Crystal record: Hg2Zn2SeTe3 (P3m1)

The starting structure is that of ZnTe (P6_3mc), with 1/4 of the Te replaced by Se and 1/2 of the Zn replaced by Hg in one ordered arrangement.

How was it computed?
We optimised the atoms and lattice with plane-wave r2SCAN in VASP, keeping the symmetry. We then ran the hybrid HSE06 (VASP) on the result. For comparison we relaxed it with PBEsol (VASP) and the machine-learned potential PET-OMat-S.

Computing times, on virtual CPUs of a shared Intel Xeon server
Method | k-points | One run
r2SCAN (VASP) | 10×10×3 | not given
r2SCAN (GPAW) | 10×10×3 | 11 min on 8 CPUs
PBEsol (VASP) | 10×10×3 | not given
TASK (GPAW) | 10×10×3 | 13 min on 8 CPUs
HSE06 (VASP) | 6×6×2 | not given
PET-OMat-S | n/a | under 1 s on 1 CPU
One run is the wall time to compute the 8-atom cell from scratch, at fixed geometry with those k-points, plus any analysis of its bands, orbitals and charges, which differs between methods.

Spin-orbit coupling is left out of the properties listed below, though the crystal holds Hg and Te.

Where are the atoms?
The crystal is trigonal (P3m1). Its primitive cell in POSCAR format:
Hg2Zn2SeTe3
1.0
4.4054 0 0
-2.2027 3.8152 0
0 0 14.5586
Zn Se Te Hg
2 1 3 2
Direct
0.6667 0.3333 0.9947
0 0 0.7535
0 0 0.4378
0.6667 0.3333 0.1765
0.6667 0.3333 0.6954
0 0 0.9363
0 0 0.2554
0.6667 0.3333 0.5005

Zn has 4 Te at 2.65 to 2.68 Å.

What does the calculation predict?
Property | r2SCAN | HSE06 | PBEsol | PET-OMat-S
Band gap (eV) | 0.00 | 0.33 | 0.00 | n/a
Formation energy (eV/atom) | −0.369 | n/a | −0.264 | −0.310
Volume per atom (Å³) | 30.59 | n/a | 29.86 | 31.68
Bulk modulus (GPa) | n/a | n/a | n/a | 39

It has no band gap in r2SCAN.

What is known of its stability?
At 0 K, PET-OMat-S finds no imaginary vibration in a supercell of 32 atoms.